Crystal record: RhAgIr6 (P4/mmm)

This crystal was derived from PtAgCu6 (P4/mmm) by replacing Cu by Ir, then replacing Pt by Rh.

How was it computed?
We optimised the atoms and lattice with plane-wave r2SCAN in our DFT code, keeping the symmetry. For comparison we relaxed it with the hybrid HSE06 (our DFT code), PBEsol (our DFT code) and the machine-learned potential PET-OMat-S.

Computing times, on virtual CPUs of a shared AMD EPYC server
Method | k-points | One run
r2SCAN (our DFT code) | 9×9×5 | 48 s on 1 CPU
r2SCAN (VASP) | 9×9×5 | not given
PBEsol (our DFT code) | 9×9×5 | 37 s on 1 CPU
r2SCAN (our DFT code, second run) | 9×9×5 | 36 s on 1 CPU
r2SCAN-L (VASP) | 9×9×5 | not given
HSE06 (our DFT code) | 7×7×4 | 46 s on 4 CPUs
HSE12s (our DFT code) | 7×7×4 | 48 s on 4 CPUs
PET-OMat-S | n/a | under 1 s on 1 CPU
PBEsol+DMFT (w2dynamics) | 10×10×6 | not given
One run is the wall time to compute the 8-atom cell from scratch, at fixed geometry with those k-points, plus any analysis of its bands, orbitals and charges, which differs between methods. DMFT's k-points and times are for primitive cells, which can have fewer atoms, and one run covers its bands and all the iterations of its loop.

HSE06 tends to make a metal's bands too wide and its moments too large, so a GGA is often nearer to measurement. The density of states is a broadened average over interpolated bands, and can be 20% or more from the value at the Fermi level itself.

Where are the atoms?
The crystal is tetragonal (P4/mmm). Its primitive cell in fractional coordinates:
a, b, c = 3.869, 3.869, 7.722 Å; α, β, γ = 90°, 90°, 90°
Ir 0.5 0.5 0
Ir 0.5 0.5 0.5
Ir 0 0.5 0.2418
Ir 0 0.5 0.7582
Ir 0.5 0 0.2418
Ir 0.5 0 0.7582
Ag 0 0 0.5
Rh 0 0 0

What does the calculation predict?
Formation energy (eV/atom): r2SCAN gives 0.234, HSE06 gives 0.272, PBEsol gives 0.223, PET-OMat-S gives 0.210
Volume per atom (Å³): r2SCAN gives 14.45, HSE06 gives 14.25, PBEsol gives 14.25, PET-OMat-S gives 14.77
Bulk modulus (GPa): r2SCAN gives 316, HSE06 gives 327, PBEsol gives 329, PET-OMat-S gives 286
Density of states at E_F (states/eV per atom): r2SCAN gives 1.22, HSE06 gives 0.90, PBEsol gives 1.24
Shear modulus (GPa): r2SCAN gives 154, HSE06 gives 153, PBEsol gives 163, PET-OMat-S gives 136
Debye temperature from elasticity (K): r2SCAN gives 382, HSE06 gives 380, PBEsol gives 392, PET-OMat-S gives 361

It has no band gap in r2SCAN, and the states at the Fermi level are mainly Ir d. It has none in HSE06 or HSE12s either. Dynamical mean-field theory (PBEsol+DMFT in w2dynamics; U = 4.5 eV and J = 0.67 eV on Rh d) describes the paramagnet at 600 K. Such results depend on U and J. The paramagnet is a Fermi liquid. It has a mass enhancement of 1.0 and no large unscreened d moment.

What is known of its stability?
At 0 K, PBEsol finds no imaginary vibration at the zone centre. In r2SCAN it is unstable against its elements.